Relaxed structures: AgHgSI

Biaxial strain was applied to AgHgSI in the (001) plane. Positive strain is tensile. The atoms and the rest of the lattice relaxed, so that the only stress is the imposed one.

AgHgSI (Pmma), relaxed in PBEsol (GPAW) (doubtful: it relaxed to a cell whose proportions differ from the given one's by over 8%):
{"group": "Pmma", "cell": {"a": 9.726, "b": 4.551, "c": 10.174}, "sites": [["Ag", "4i", 0.092, 0, 0.2169], ["Hg", "2d", 0, 0.5, 0.5], ["Hg", "2f", 0.25, 0.5, 0.7713], ["I", "2e", 0.25, 0, 0.4754], ["I", "2e", 0.25, 0, 0.9869], ["S", "4j", 0.0046, 0.5, 0.7374]]}

AgHgSI (Pmma), +0.8% biaxial strain in the (001) plane, relaxed in r2SCAN (VASP):
{"group": "Pmma", "cell": {"a": 10.379, "b": 4.692, "c": 9.856}, "sites": [["Ag", "4i", 0.0659, 0, 0.2098], ["Hg", "2d", 0, 0.5, 0.5], ["Hg", "2f", 0.25, 0.5, 0.7621], ["I", "2e", 0.25, 0, 0.463], ["I", "2e", 0.25, 0, 0.9964], ["S", "4j", 0.0187, 0.5, 0.7426]]}

AgHgSI (Pmma), +0.8% biaxial strain in the (001) plane, relaxed in PBEsol (GPAW) (doubtful: it relaxed to a cell whose proportions differ from the given one's by over 8%):
{"group": "Pmma", "cell": {"a": 9.804, "b": 4.588, "c": 10.075}, "sites": [["Ag", "4i", 0.0898, 0, 0.2181], ["Hg", "2d", 0, 0.5, 0.5], ["Hg", "2f", 0.25, 0.5, 0.7718], ["I", "2e", 0.25, 0, 0.4754], ["I", "2e", 0.25, 0, 0.9876], ["S", "4j", 0.0059, 0.5, 0.7392]]}

AgHgSI (Pmma), +0.8% biaxial strain in the (001) plane, relaxed in SCAN (VASP):
{"group": "Pmma", "cell": {"a": 10.128, "b": 4.706, "c": 9.95}, "sites": [["Ag", "4i", 0.0725, 0, 0.2127], ["Hg", "2d", 0, 0.5, 0.5], ["Hg", "2f", 0.25, 0.5, 0.7617], ["I", "2e", 0.25, 0, 0.4654], ["I", "2e", 0.25, 0, 0.9938], ["S", "4j", 0.0143, 0.5, 0.7396]]}

AgHgSI (Pmma), +1.6% biaxial strain in the (001) plane, relaxed in r2SCAN (VASP):
{"group": "Pmma", "cell": {"a": 10.462, "b": 4.729, "c": 9.743}, "sites": [["Ag", "4i", 0.0632, 0, 0.2107], ["Hg", "2d", 0, 0.5, 0.5], ["Hg", "2f", 0.25, 0.5, 0.763], ["I", "2e", 0.25, 0, 0.4626], ["I", "2e", 0.25, 0, 0.9976], ["S", "4j", 0.0201, 0.5, 0.7448]]}

AgHgSI (Pmma), +1.6% biaxial strain in the (001) plane, relaxed in PBEsol (GPAW) (doubtful: it relaxed to a cell whose proportions differ from the given one's by over 8%):
{"group": "Pmma", "cell": {"a": 9.882, "b": 4.624, "c": 9.972}, "sites": [["Ag", "4i", 0.0857, 0, 0.2184], ["Hg", "2d", 0, 0.5, 0.5], ["Hg", "2f", 0.25, 0.5, 0.7722], ["I", "2e", 0.25, 0, 0.4746], ["I", "2e", 0.25, 0, 0.9886], ["S", "4j", 0.0074, 0.5, 0.741]]}

AgHgSI (Pmma), +1.6% biaxial strain in the (001) plane, relaxed in SCAN (VASP):
{"group": "Pmma", "cell": {"a": 10.208, "b": 4.744, "c": 9.804}, "sites": [["Ag", "4i", 0.0645, 0, 0.2104], ["Hg", "2d", 0, 0.5, 0.5], ["Hg", "2f", 0.25, 0.5, 0.7629], ["I", "2e", 0.25, 0, 0.4632], ["I", "2e", 0.25, 0, 0.9955], ["S", "4j", 0.0164, 0.5, 0.7427]]}

AgHgSI (Pmma), +2.4% biaxial strain in the (001) plane, relaxed in r2SCAN (VASP):
{"group": "Pmma", "cell": {"a": 10.544, "b": 4.767, "c": 9.628}, "sites": [["Ag", "4i", 0.0607, 0, 0.2114], ["Hg", "2d", 0, 0.5, 0.5], ["Hg", "2f", 0.25, 0.5, 0.764], ["I", "2e", 0.25, 0, 0.4623], ["I", "2e", 0.25, 0, 0.999], ["S", "4j", 0.0215, 0.5, 0.7472]]}

AgHgSI (Pmma), +2.4% biaxial strain in the (001) plane, relaxed in PBEsol (GPAW) (doubtful: it relaxed to a cell whose proportions differ from the given one's by over 8%):
{"group": "Pmma", "cell": {"a": 9.96, "b": 4.661, "c": 9.863}, "sites": [["Ag", "4i", 0.0802, 0, 0.218], ["Hg", "2d", 0, 0.5, 0.5], ["Hg", "2f", 0.25, 0.5, 0.7725], ["I", "2e", 0.25, 0, 0.4731], ["I", "2e", 0.25, 0, 0.99], ["S", "4j", 0.009, 0.5, 0.7431]]}

AgHgSI (Pmma), +2.4% biaxial strain in the (001) plane, other dimensions held, relaxed in r2SCAN (VASP):
{"group": "Pmma", "cell": {"a": 10.544, "b": 4.767, "c": 9.972}, "sites": [["Ag", "4i", 0.0655, 0, 0.2127], ["Hg", "2d", 0, 0.5, 0.5], ["Hg", "2f", 0.25, 0.5, 0.7591], ["I", "2e", 0.25, 0, 0.0006], ["I", "2e", 0.25, 0, 0.4573], ["S", "4j", 0.0219, 0.5, 0.7399]]}

AgHgSI (Pmma), +2.4% biaxial strain in the (001) plane, other dimensions held, relaxed in PBEsol (GPAW) (doubtful: it relaxed to a cell whose proportions differ from the given one's by over 8%):
{"group": "Pmma", "cell": {"a": 9.96, "b": 4.661, "c": 10.174}, "sites": [["Ag", "4i", 0.085, 0, 0.2184], ["Hg", "2d", 0, 0.5, 0.5], ["Hg", "2f", 0.25, 0.5, 0.77], ["I", "2e", 0.25, 0, 0.468], ["I", "2e", 0.25, 0, 0.9922], ["S", "4j", 0.0094, 0.5, 0.7374]]}

AgHgSI (Pmma), +2.4% biaxial strain in the (001) plane, other dimensions held, relaxed in SCAN (VASP):
{"group": "Pmma", "cell": {"a": 10.288, "b": 4.781, "c": 10.026}, "sites": [["Ag", "4i", 0.0717, 0, 0.2202], ["Hg", "2d", 0, 0.5, 0.5], ["Hg", "2f", 0.25, 0.5, 0.7611], ["I", "2e", 0.25, 0, 0.0005], ["I", "2e", 0.25, 0, 0.4628], ["S", "4j", 0.0178, 0.5, 0.7382]]}
